Relaxed structures: Hf2MoWO10

In Hf2MoWO10, one Hf atom in 4 (site 2 of 2) was replaced by Zr or Nb. All runs used one cell of 28 atoms, in which the atoms and the lattice relaxed.

Zr substituting for Hf (site 2 of 2) in Hf2MoWO10 (Cm), 1 in 4, relaxed in r2SCAN:
28
Lattice="-1.3436 3.7699 6.3492 -1.3436 -3.7699 6.3492 7.796 0 0.5879" pbc="T T T"
O 2.881 0 1.25
W 0.745 0 1.456
O 6.79 0 1.594
Mo 4.626 0 1.757
O 0.857 0 3.237
O 4.705 0 3.506
O 2.082 -1.89 4.817
O 2.082 1.89 4.817
O 5.992 -1.881 5.093
O 5.992 1.881 5.093
Hf 1.689 0 5.198
Zr 5.611 0 5.52
O -0.223 0 5.873
O 3.647 0 6.146
O -0.419 -1.88 7.748
O 1.55 0 7.664
O -0.419 1.88 7.748
Mo -0.61 0 7.83
O 5.44 0 7.931
O 3.482 -1.892 8.034
O 3.482 1.892 8.034
W 3.301 0 8.101
O -0.499 0 9.582
O 3.412 0 9.881
Hf 0.357 0 11.579
Hf 4.24 0 11.835
O -1.594 0 12.193
O 2.323 0 12.491

Zr substituting for Hf (site 2 of 2) in Hf2MoWO10 (Cm), 1 in 4, relaxed in PBEsol:
28
Lattice="-1.3801 3.7713 6.3559 -1.3801 -3.7713 6.3559 7.787 0 0.5417" pbc="T T T"
O 2.87 0 1.235
W 0.755 0 1.444
O 6.777 0 1.536
Mo 4.633 0 1.719
O 0.866 0 3.228
O 4.735 0 3.471
O 2.03 -1.889 4.823
O 2.03 1.889 4.823
O 5.933 -1.882 5.08
O 5.933 1.882 5.08
Hf 1.64 0 5.205
Zr 5.555 0 5.495
O -0.276 0 5.866
O 3.598 0 6.115
O 1.503 0 7.636
O -0.466 -1.879 7.745
O -0.466 1.879 7.745
Mo -0.638 0 7.819
O 5.387 0 7.895
O 3.43 -1.893 8.008
O 3.43 1.893 8.008
W 3.269 0 8.072
O -0.511 0 9.576
O 3.38 0 9.856
Hf 0.272 0 11.581
Hf 4.152 0 11.825
O -1.675 0 12.192
O 2.231 0 12.47

Nb substituting for Hf (site 2 of 2) in Hf2MoWO10 (Cm), 1 in 4, relaxed in r2SCAN (doubtful):
28
Lattice="-1.386 3.7782 6.4415 -1.386 -3.7782 6.4415 7.6322 0 0.5016" pbc="T T T"
O 2.814 0 1.188
W 0.844 0 1.476
O 6.641 0 1.484
Mo 4.665 0 1.78
O 0.819 0 3.245
O 4.692 0 3.529
O 1.919 -1.896 4.864
O 1.919 1.896 4.864
O 5.643 -1.798 5.185
Hf 1.541 0 5.245
O 5.643 1.798 5.185
Nb 5.379 0 5.626
O -0.386 0 5.855
O 3.513 0 6.125
O 1.447 0 7.629
O -0.507 -1.884 7.827
O 5.255 0 7.807
O -0.507 1.884 7.827
Mo -0.5 0 7.958
O 3.289 -1.879 8.107
O 3.289 1.879 8.107
W 3.297 0 8.175
O -0.599 0 9.687
O 3.387 0 9.951
Hf 0.199 0 11.773
Hf 3.99 0 11.966
O -1.76 0 12.309
O 2.118 0 12.614

Nb substituting for Hf (site 2 of 2) in Hf2MoWO10 (Cm), 1 in 4, relaxed in PBEsol:
28
Lattice="-1.435 3.7795 6.4351 -1.435 -3.7795 6.4351 7.6451 0 0.4458" pbc="T T T"
O 2.82 0 1.174
O 6.651 0 1.422
W 0.856 0 1.456
Mo 4.685 0 1.727
O 0.824 0 3.229
O 4.728 0 3.487
O 1.861 -1.894 4.862
O 1.861 1.894 4.862
O 5.583 -1.805 5.153
Hf 1.483 0 5.239
O 5.583 1.805 5.153
Nb 5.325 0 5.567
O -0.451 0 5.834
O 3.465 0 6.075
O 1.401 0 7.587
O -0.553 -1.884 7.803
O 5.215 0 7.753
O -0.553 1.884 7.803
Mo -0.55 0 7.919
O 3.255 -1.882 8.062
W 3.256 0 8.12
O 3.255 1.882 8.062
O -0.614 0 9.657
O 3.338 0 9.901
Hf 0.091 0 11.744
Hf 3.888 0 11.924
O -1.863 0 12.28
O 2.011 0 12.568
